Computed properties of BaCuBiF (P4/nmm)

This crystal was built from BaMnBiF (P4/nmm) by replacing Mn by Cu.

VASP relaxed the cell in r2SCAN, with PBE PAW potentials (F, Cu, Ba_sv_GW, Bi_d), a 520 eV cutoff, Gaussian smearing of 0.1 eV. That geometry also served for the hybrid HSE06 (VASP). A copy was also relaxed with PBEsol (VASP).

Computing times, on virtual CPUs of a shared Intel Xeon server
Method | k-points | One run
r2SCAN (VASP) | 9×9×4 | not given
r2SCAN (GPAW) | 9×9×4 | 4.5 min on 8 CPUs
PBEsol (VASP) | 9×9×4 | not given
HSE06 (VASP) | 8×8×4 | not given
One run is the wall time to compute the 8-atom cell from scratch, at fixed geometry with those k-points, plus any analysis of its bands, orbitals and charges, which differs between methods. HSE06 (VASP) takes its exact exchange from every second k-point along each axis.

A machine-learned potential finds that this structure, once disturbed, distorts and gains at least 11 meV per atom. HSE06 tends to make a metal's bands too wide and its moments too large, so a GGA is often nearer to measurement. The density of states is a broadened average over interpolated bands, and can be 20% or more from the value at the Fermi level itself.

Property | Method and value
Formation energy (eV/atom) | r2SCAN gives −1.770, PBEsol gives −1.613
Volume per atom (Å³) | r2SCAN gives 23.69, PBEsol gives 22.78
Density of states at E_F (states/eV per atom) | r2SCAN gives 0.36, HSE06 gives 0.25, PBEsol gives 0.36

It has no band gap in r2SCAN, and the states at the Fermi level are mainly Bi p and Cu d. It has none in HSE06 either. The machine-learned potential SevenNet-0 has no result, as it relaxes the parent to another structure.

The crystal is tetragonal (P4/nmm). Its primitive cell in JSON:
{"lattice_angstrom": [[4.5658, 0.0, 0.0], [0.0, 4.5658, 0.0], [0.0, 0.0, 9.0922]], "species": ["F", "F", "Cu", "Cu", "Ba", "Ba", "Bi", "Bi"], "fractional": [[0.0, 0.0, 0.5], [0.5, 0.5, 0.5], [0.0, 0.0, 0.0], [0.5, 0.5, 0.0], [0.5, 0.0, 0.3452], [0.0, 0.5, 0.6548], [0.5, 0.0, 0.8464], [0.0, 0.5, 0.1536]]}